Relaxed structures: MgSn2O4

The crystal structure of MgSn2O4 was changed from Imma to R3m or C2/m. The composition was held, and the atoms and the lattice relaxed within each structure's symmetry.

MgSn2O4 (Imma), relaxed in LDA (VASP):
{"group": "Imma", "cell": {"a": 6.212, "b": 6.928, "c": 8.724}, "sites": [["Mg", "4b", 0, 0, 0.5], ["O", "8h", 0, 0.0524, 0.265], ["O", "8i", 0.2278, 0.25, 0.4862], ["Sn", "4c", 0.25, 0.25, 0.25], ["Sn", "4e", 0, 0.25, 0.8595]]}

MgSn2O4 (R3m), unstable to distortion according to a learned potential, relaxed in LDA (VASP):
{"group": "R3m", "cell": {"a": 6.586, "c": 15.009}, "sites": [["Mg", "3a", 0, 0, 0.3732], ["Mg", "3a", 0, 0, 0.9931], ["O", "3a", 0, 0, 0.1297], ["O", "3a", 0, 0, 0.6151], ["O", "9b", 0.0609, 0.5305, 0.1291], ["O", "9b", 0.1788, 0.3577, 0.9544], ["Sn", "3a", 0, 0, 0.7641], ["Sn", "9b", 0.0011, 0.5005, 0.8748]]}

MgSn2O4 (C2/m), unstable to distortion according to a learned potential, relaxed in LDA (VASP):
{"group": "C2/m", "cell": {"a": 13.03, "b": 3.124, "c": 10.137, "beta": 118.31}, "sites": [["Mg", "4i", 0.1978, 0.5, 0.2308], ["O", "4i", 0.0434, 0.5, 0.2258], ["O", "4i", 0.1444, 0, 0.759], ["O", "4i", 0.1747, 0, 0.0408], ["O", "4i", 0.2422, 0, 0.3756], ["Sn", "4i", 0.1082, 0, 0.4348], ["Sn", "4i", 0.1292, 0.5, 0.8746]]}
